Relaxed structures: Ti2HfCN2

The C and N atoms of Ti2HfCN2 were arranged in different patterns on the sites that they share. All patterns used one cell of 12 atoms with 6 of these sites, and the atoms and the lattice relaxed.

Ti2HfCN2 (Immm), relaxed in PBEsol (VASP):
{"group": "Immm", "cell": {"a": 3.068, "b": 4.386, "c": 9.171}, "sites": [["C", "2b", 0, 0.5, 0.5], ["Hf", "2c", 0, 0, 0.5], ["N", "4j", 0, 0.5, 0.1707], ["Ti", "4i", 0, 0, 0.1639]]}
